Crystal record: ScAgCdAl (F-43m)

This crystal was derived from ScAuCdAl (F-43m; itself made from DyHg2Cd by substitution) by replacing Au by Ag.

Method
VASP relaxed the cell in PBEsol, with PBE PAW potentials (Al, Sc_sv, Ag, Cd), a 500 eV cutoff, Gaussian smearing of 0.1 eV. A copy was also relaxed with the machine-learned potential PET-OMat-S and LDA (GPAW).

Computing times, on virtual CPUs of a shared server
Method | k-points | One run
PBEsol (VASP) | 10×10×10 | not given
LDA (GPAW) | 10×10×10 | 72 s on 2 CPUs
PET-OMat-S | n/a | under 1 s on 1 CPU
One run is the wall time to compute the 4-atom cell from scratch, at fixed geometry with those k-points, plus any analysis of its bands, orbitals and charges, which differs between methods.

The density of states is a broadened average over interpolated bands, and can be 20% or more from the value at the Fermi level itself. The Fermi velocity is from interpolated bands, which at times puts it 10 to 20% too low.

Structure
The crystal is cubic (F-43m). Its primitive cell in JSON:
{"lattice_angstrom": [[0.0, 3.3224, 3.3224], [3.3224, 0.0, 3.3224], [3.3224, 3.3224, 0.0]], "species": ["Al", "Sc", "Cd", "Ag"], "fractional": [[0.25, 0.25, 0.25], [0.0, 0.0, 0.0], [0.5, 0.5, 0.5], [0.75, 0.75, 0.75]]}

Properties
Property | Method and value
Formation energy (eV/atom) | PBEsol gives −0.250, PET-OMat-S gives −0.219
Volume per atom (Å³) | PBEsol gives 18.34, PET-OMat-S gives 19.24, LDA gives 17.58
Bulk modulus (GPa) | PET-OMat-S gives 73
Density of states at E_F (states/eV per atom) | PBEsol gives 0.38, LDA gives 0.37
Mean Fermi velocity (10⁵ m/s) | PBEsol gives 6.4, LDA gives 6.4

It has no band gap in PBEsol.

Stability
At 0 K, PET-OMat-S finds no imaginary vibration in a supercell of 32 atoms.